Relaxed structures: Hf2Ti4NiSb

Biaxial strain was applied to Hf2Ti4NiSb in the (100) plane. Positive strain is tensile. The atoms and the rest of the lattice relaxed, so that the only stress is the imposed one.

Hf2Ti4NiSb (Pm), relaxed in HSE12s:
{"group": "Pm", "cell": {"a": 5.189, "b": 5.16, "c": 5.273, "beta": 90.56}, "sites": [["Hf", "1a", 0.4822, 0, 0.2304], ["Hf", "1b", 0.773, 0.5, 0.0026], ["Ni", "1a", 0.0006, 0, 0.9922], ["Sb", "1b", 0.4962, 0.5, 0.5046], ["Ti", "1a", 0.4937, 0, 0.7464], ["Ti", "1b", 0.2538, 0.5, 0.9967], ["Ti", "2c", 0.0002, 0.2411, 0.5136]]}

Hf2Ti4NiSb (Pm), -1.6% biaxial strain in the (100) plane, relaxed in r2SCAN:
{"group": "Pm", "cell": {"a": 5.167, "b": 5.08, "c": 5.243, "beta": 90.23}, "sites": [["Hf", "1a", 0.2317, 0, 0.4892], ["Hf", "1b", 0.0014, 0.5, 0.773], ["Ni", "1a", 0.9984, 0, 0.0006], ["Sb", "1b", 0.5056, 0.5, 0.4945], ["Ti", "1a", 0.7504, 0, 0.4919], ["Ti", "1b", 0.9983, 0.5, 0.2506], ["Ti", "2c", 0.5071, 0.2384, 0.0001]]}

Hf2Ti4NiSb (Pm), -1.6% biaxial strain in the (100) plane, relaxed in PBEsol:
{"group": "Pm", "cell": {"a": 5.122, "b": 5.029, "c": 5.196, "beta": 90.19}, "sites": [["Hf", "1a", 0.2321, 0, 0.4905], ["Hf", "1b", 0.0013, 0.5, 0.7726], ["Ni", "1a", 0.9985, 0, 0.0008], ["Sb", "1b", 0.5064, 0.5, 0.4935], ["Ti", "1a", 0.75, 0, 0.4918], ["Ti", "1b", 0.9989, 0.5, 0.2512], ["Ti", "2c", 0.5065, 0.2385, 0.9998]]}

Hf2Ti4NiSb (Pm), -1.6% biaxial strain in the (100) plane, relaxed in HSE06:
{"group": "Pm", "cell": {"a": 5.181, "b": 5.076, "c": 5.248, "beta": 90.31}, "sites": [["Hf", "1a", 0.231, 0, 0.4853], ["Hf", "1b", 0.0021, 0.5, 0.7745], ["Ni", "1a", 0.9959, 0, 0.0018], ["Sb", "1b", 0.5058, 0.5, 0.495], ["Ti", "1a", 0.7489, 0, 0.4893], ["Ti", "1b", 0.9974, 0.5, 0.2534], ["Ti", "2c", 0.5095, 0.2396, 0.0003]]}

Hf2Ti4NiSb (Pm), -1.6% biaxial strain in the (100) plane, relaxed in HSE12s:
{"group": "Pm", "cell": {"a": 5.19, "b": 5.077, "c": 5.25, "beta": 90.37}, "sites": [["Hf", "1a", 0.2314, 0, 0.4838], ["Hf", "1b", 0.0023, 0.5, 0.7742], ["Ni", "1a", 0.9947, 0, 0.0022], ["Sb", "1b", 0.5055, 0.5, 0.4956], ["Ti", "1a", 0.7485, 0, 0.4895], ["Ti", "1b", 0.9972, 0.5, 0.2537], ["Ti", "2c", 0.5102, 0.2408, 0.0005]]}

Hf2Ti4NiSb (Pm), -0.8% biaxial strain in the (100) plane, relaxed in r2SCAN:
{"group": "Pm", "cell": {"a": 5.209, "b": 5.122, "c": 5.214, "beta": 90.26}, "sites": [["Hf", "1a", 0.2316, 0, 0.4894], ["Hf", "1b", 0.0014, 0.5, 0.7724], ["Ni", "1a", 0.9978, 0, 0], ["Sb", "1b", 0.5053, 0.5, 0.4948], ["Ti", "1a", 0.7499, 0, 0.4927], ["Ti", "1b", 0.9981, 0.5, 0.2508], ["Ti", "2c", 0.5079, 0.2384, 0]]}

Hf2Ti4NiSb (Pm), -0.8% biaxial strain in the (100) plane, relaxed in PBEsol:
{"group": "Pm", "cell": {"a": 5.164, "b": 5.07, "c": 5.167, "beta": 90.23}, "sites": [["Hf", "1a", 0.2319, 0, 0.4904], ["Hf", "1b", 0.0015, 0.5, 0.7719], ["Ni", "1a", 0.998, 0, 0.0001], ["Sb", "1b", 0.5061, 0.5, 0.4939], ["Ti", "1a", 0.7494, 0, 0.4928], ["Ti", "1b", 0.9985, 0.5, 0.2513], ["Ti", "2c", 0.5073, 0.2383, 0.9998]]}

Hf2Ti4NiSb (Pm), -0.8% biaxial strain in the (100) plane, relaxed in HSE06:
{"group": "Pm", "cell": {"a": 5.217, "b": 5.117, "c": 5.223, "beta": 90.37}, "sites": [["Hf", "1a", 0.4854, 0, 0.2306], ["Hf", "1b", 0.7738, 0.5, 0.0021], ["Ni", "1a", 0.0011, 0, 0.9948], ["Sb", "1b", 0.4953, 0.5, 0.5054], ["Ti", "1a", 0.4909, 0, 0.748], ["Ti", "1b", 0.2532, 0.5, 0.9973], ["Ti", "2c", 0.0002, 0.2398, 0.5109]]}

Hf2Ti4NiSb (Pm), -0.8% biaxial strain in the (100) plane, relaxed in HSE12s:
{"group": "Pm", "cell": {"a": 5.219, "b": 5.118, "c": 5.232, "beta": 90.46}, "sites": [["Hf", "1a", 0.4832, 0, 0.2309], ["Hf", "1b", 0.7736, 0.5, 0.0024], ["Ni", "1a", 0.0014, 0, 0.9936], ["Sb", "1b", 0.4959, 0.5, 0.5051], ["Ti", "1a", 0.4916, 0, 0.7475], ["Ti", "1b", 0.2537, 0.5, 0.997], ["Ti", "2c", 0.0003, 0.241, 0.5118]]}

Hf2Ti4NiSb (Pm), +0.8% biaxial strain in the (100) plane, relaxed in r2SCAN:
{"group": "Pm", "cell": {"a": 5.159, "b": 5.204, "c": 5.293, "beta": 90.33}, "sites": [["Hf", "1a", 0.5107, 0, 0.7688], ["Hf", "1b", 0.229, 0.5, 0.9986], ["Ni", "1a", 0.0012, 0, 0.0036], ["Sb", "1b", 0.5044, 0.5, 0.4954], ["Ti", "1a", 0.5056, 0, 0.2514], ["Ti", "1b", 0.7489, 0.5, 0.0023], ["Ti", "2c", 0.0001, 0.2385, 0.4899]]}

Hf2Ti4NiSb (Pm), +0.8% biaxial strain in the (100) plane, relaxed in PBEsol:
{"group": "Pm", "cell": {"a": 5.11, "b": 5.152, "c": 5.247, "beta": 90.27}, "sites": [["Hf", "1a", 0.5089, 0, 0.7683], ["Hf", "1b", 0.2296, 0.5, 0.9986], ["Ni", "1a", 0.0009, 0, 0.0032], ["Sb", "1b", 0.5053, 0.5, 0.4946], ["Ti", "1a", 0.5064, 0, 0.2519], ["Ti", "1b", 0.7483, 0.5, 0.0018], ["Ti", "2c", 0.0003, 0.2382, 0.4908]]}

Hf2Ti4NiSb (Pm), +0.8% biaxial strain in the (100) plane, relaxed in HSE06:
{"group": "Pm", "cell": {"a": 5.156, "b": 5.199, "c": 5.307, "beta": 90.55}, "sites": [["Hf", "1a", 0.5158, 0, 0.7706], ["Hf", "1b", 0.2275, 0.5, 0.9975], ["Ni", "1a", 0.0004, 0, 0.0078], ["Sb", "1b", 0.5041, 0.5, 0.4956], ["Ti", "1a", 0.5054, 0, 0.2544], ["Ti", "1b", 0.7469, 0.5, 0.0034], ["Ti", "2c", 0, 0.24, 0.4853]]}

Hf2Ti4NiSb (Pm), +0.8% biaxial strain in the (100) plane, relaxed in HSE12s:
{"group": "Pm", "cell": {"a": 5.158, "b": 5.201, "c": 5.316, "beta": 90.69}, "sites": [["Hf", "1a", 0.5192, 0, 0.7703], ["Hf", "1b", 0.2276, 0.5, 0.9971], ["Ni", "1a", 0.0001, 0, 0.0095], ["Sb", "1b", 0.5035, 0.5, 0.4959], ["Ti", "1a", 0.5039, 0, 0.2549], ["Ti", "1b", 0.7461, 0.5, 0.0038], ["Ti", "2c", 0.9998, 0.2411, 0.4842]]}

Hf2Ti4NiSb (Pm), +1.6% biaxial strain in the (100) plane, relaxed in r2SCAN:
{"group": "Pm", "cell": {"a": 5.132, "b": 5.245, "c": 5.335, "beta": 90.39}, "sites": [["Hf", "1a", 0.511, 0, 0.769], ["Hf", "1b", 0.2297, 0.5, 0.9984], ["Ni", "1a", 0.0017, 0, 0.0046], ["Sb", "1b", 0.5041, 0.5, 0.4958], ["Ti", "1a", 0.5045, 0, 0.2524], ["Ti", "1b", 0.7487, 0.5, 0.0027], ["Ti", "2c", 0.0002, 0.2386, 0.4885]]}

Hf2Ti4NiSb (Pm), +1.6% biaxial strain in the (100) plane, relaxed in PBEsol:
{"group": "Pm", "cell": {"a": 5.083, "b": 5.192, "c": 5.289, "beta": 90.33}, "sites": [["Hf", "1a", 0.5092, 0, 0.7685], ["Hf", "1b", 0.2304, 0.5, 0.9984], ["Ni", "1a", 0.0014, 0, 0.0039], ["Sb", "1b", 0.5049, 0.5, 0.495], ["Ti", "1a", 0.5053, 0, 0.2527], ["Ti", "1b", 0.7481, 0.5, 0.0023], ["Ti", "2c", 0.0004, 0.2382, 0.4896]]}

Hf2Ti4NiSb (Pm), +1.6% biaxial strain in the (100) plane, relaxed in HSE06:
{"group": "Pm", "cell": {"a": 5.128, "b": 5.241, "c": 5.349, "beta": 90.65}, "sites": [["Hf", "1a", 0.5169, 0, 0.7714], ["Hf", "1b", 0.2281, 0.5, 0.9973], ["Ni", "1a", 0.001, 0, 0.0094], ["Sb", "1b", 0.5038, 0.5, 0.4962], ["Ti", "1a", 0.5035, 0, 0.2559], ["Ti", "1b", 0.7468, 0.5, 0.0037], ["Ti", "2c", 0.9999, 0.24, 0.483]]}

Hf2Ti4NiSb (Pm), +1.6% biaxial strain in the (100) plane, relaxed in HSE12s:
{"group": "Pm", "cell": {"a": 5.129, "b": 5.242, "c": 5.358, "beta": 90.94}, "sites": [["Hf", "1a", 0.5227, 0, 0.7717], ["Hf", "1b", 0.2282, 0.5, 0.9969], ["Ni", "1a", 0.001, 0, 0.0116], ["Sb", "1b", 0.5031, 0.5, 0.4966], ["Ti", "1a", 0.5001, 0, 0.2565], ["Ti", "1b", 0.7458, 0.5, 0.0042], ["Ti", "2c", 0.9995, 0.2411, 0.4812]]}

Hf2Ti4NiSb (Pm), +1.6% biaxial strain in the (100) plane, other dimensions held, relaxed in r2SCAN:
{"group": "Pm", "cell": {"a": 5.186, "b": 5.245, "c": 5.335, "beta": 90.3}, "sites": [["Hf", "1a", 0.511, 0, 0.7686], ["Hf", "1b", 0.2295, 0.5, 0.9987], ["Ni", "1a", 0.0013, 0, 0.0041], ["Sb", "1b", 0.5042, 0.5, 0.4957], ["Ti", "1a", 0.5054, 0, 0.2519], ["Ti", "1b", 0.7486, 0.5, 0.0025], ["Ti", "2c", 0, 0.2388, 0.4893]]}

Hf2Ti4NiSb (Pm), +1.6% biaxial strain in the (100) plane, other dimensions held, relaxed in PBEsol:
{"group": "Pm", "cell": {"a": 5.138, "b": 5.192, "c": 5.289, "beta": 90.25}, "sites": [["Hf", "1a", 0.5093, 0, 0.7682], ["Hf", "1b", 0.23, 0.5, 0.9986], ["Ni", "1a", 0.001, 0, 0.0035], ["Sb", "1b", 0.505, 0.5, 0.4948], ["Ti", "1a", 0.5061, 0, 0.2523], ["Ti", "1b", 0.748, 0.5, 0.0021], ["Ti", "2c", 0.0003, 0.2385, 0.4902]]}

Hf2Ti4NiSb (Pm), +1.6% biaxial strain in the (100) plane, other dimensions held, relaxed in HSE06:
{"group": "Pm", "cell": {"a": 5.186, "b": 5.241, "c": 5.349, "beta": 90.43}, "sites": [["Hf", "1a", 0.5166, 0, 0.7707], ["Hf", "1b", 0.2279, 0.5, 0.9977], ["Ni", "1a", 0.0002, 0, 0.009], ["Sb", "1b", 0.5038, 0.5, 0.4958], ["Ti", "1a", 0.5051, 0, 0.2551], ["Ti", "1b", 0.7465, 0.5, 0.0033], ["Ti", "2c", 0.9999, 0.2403, 0.4842]]}

Hf2Ti4NiSb (Pm), +1.6% biaxial strain in the (100) plane, other dimensions held, relaxed in HSE12s:
{"group": "Pm", "cell": {"a": 5.188, "b": 5.242, "c": 5.358, "beta": 90.59}, "sites": [["Hf", "1a", 0.5216, 0, 0.7709], ["Hf", "1b", 0.2281, 0.5, 0.9975], ["Ni", "1a", 0.9999, 0, 0.0112], ["Sb", "1b", 0.5031, 0.5, 0.4962], ["Ti", "1a", 0.5028, 0, 0.2556], ["Ti", "1b", 0.7456, 0.5, 0.0036], ["Ti", "2c", 0.9995, 0.2415, 0.4825]]}
